Relaxed structures: Sc2O2S

One point defect at a time was put into Sc2O2S: O vacancy; S interstitial. The perfect cell has 30 atoms. Its lattice was held, and the atoms relaxed.

Sc2O2S (P63/mmc), relaxed in PBEsol (Quantum ESPRESSO):
{"group": "P6_3/mmc", "cell": {"a": 3.503, "c": 12.437}, "sites": [["O", "4f", "1/3", "2/3", 0.0656], ["S", "2b", 0, 0, 0.25], ["Sc", "4f", "1/3", "2/3", 0.607]]}

A neutral O vacancy in Sc2O2S (P63/mmc), 30-atom cell, relaxed in r2SCAN (VASP):
{"group": "P31m", "cell": {"a": 6.127, "c": 12.567}, "sites": [["O", "1a", 0, 0, 0.9343], ["O", "2b", "1/3", "2/3", 0.5646], ["O", "2b", "1/3", "2/3", 0.9334], ["O", "3c", 0, 0.667, 0.0648], ["O", "3c", 0, 0.6753, 0.4382], ["S", "3c", 0, 0.3271, 0.7478], ["S", "3c", 0, 0.3365, 0.2505], ["Sc", "1a", 0, 0, 0.1063], ["Sc", "1a", 0, 0, 0.3894], ["Sc", "2b", "1/3", "2/3", 0.1064], ["Sc", "2b", "1/3", "2/3", 0.3956], ["Sc", "3c", 0, 0.6587, 0.6084], ["Sc", "3c", 0, 0.6668, 0.8919]]}

A neutral O vacancy in Sc2O2S (P63/mmc), 30-atom cell, relaxed in PBEsol (Quantum ESPRESSO):
{"group": "P31m", "cell": {"a": 6.068, "c": 12.437}, "sites": [["O", "1a", 0, 0, 0.9338], ["O", "2b", "1/3", "2/3", 0.5649], ["O", "2b", "1/3", "2/3", 0.933], ["O", "3c", 0, 0.6671, 0.0652], ["O", "3c", 0, 0.6757, 0.4382], ["S", "3c", 0, 0.3264, 0.7477], ["S", "3c", 0, 0.3369, 0.2505], ["Sc", "1a", 0, 0, 0.1064], ["Sc", "1a", 0, 0, 0.3888], ["Sc", "2b", "1/3", "2/3", 0.1064], ["Sc", "2b", "1/3", "2/3", 0.3956], ["Sc", "3c", 0, 0.6573, 0.6087], ["Sc", "3c", 0, 0.6667, 0.8917]]}

A neutral S interstitial in Sc2O2S (P63/mmc), 30-atom cell, relaxed in r2SCAN (VASP):
{"group": "Amm2", "cell": {"a": 12.567, "b": 10.612, "c": 6.127}, "sites": [["O", "4c", 0.1878, 0, 0.999], ["O", "4c", 0.3183, 0, 0.3306], ["O", "8f", 0.1965, 0.1655, 0.5025], ["O", "8f", 0.3227, 0.166, 0.837], ["S", "2b", 0.5, 0, 0.6674], ["S", "4d", 0, 0.0945, 0.6397], ["S", "4d", 0, 0.1581, 0.154], ["S", "4e", 0.5, 0.166, 0.1688], ["Sc", "4c", 0.1461, 0, 0.3339], ["Sc", "4c", 0.3605, 0, 0.0027], ["Sc", "8f", 0.1553, 0.1718, 0.8449], ["Sc", "8f", 0.3624, 0.1655, 0.501]]}

A neutral S interstitial in Sc2O2S (P63/mmc), 30-atom cell, relaxed in PBEsol (Quantum ESPRESSO):
{"group": "Amm2", "cell": {"a": 12.437, "b": 10.51, "c": 6.068}, "sites": [["O", "4c", 0.1871, 0, 0.9997], ["O", "4c", 0.3186, 0, 0.3314], ["O", "8f", 0.1966, 0.1657, 0.5032], ["O", "8f", 0.3234, 0.1659, 0.8373], ["S", "2b", 0.5, 0, 0.6681], ["S", "4d", 0, 0.0964, 0.6353], ["S", "4d", 0, 0.1585, 0.1517], ["S", "4e", 0.5, 0.1659, 0.169], ["Sc", "4c", 0.1455, 0, 0.3355], ["Sc", "4c", 0.3605, 0, 0.0034], ["Sc", "8f", 0.1557, 0.1718, 0.8448], ["Sc", "8f", 0.3628, 0.1654, 0.5013]]}
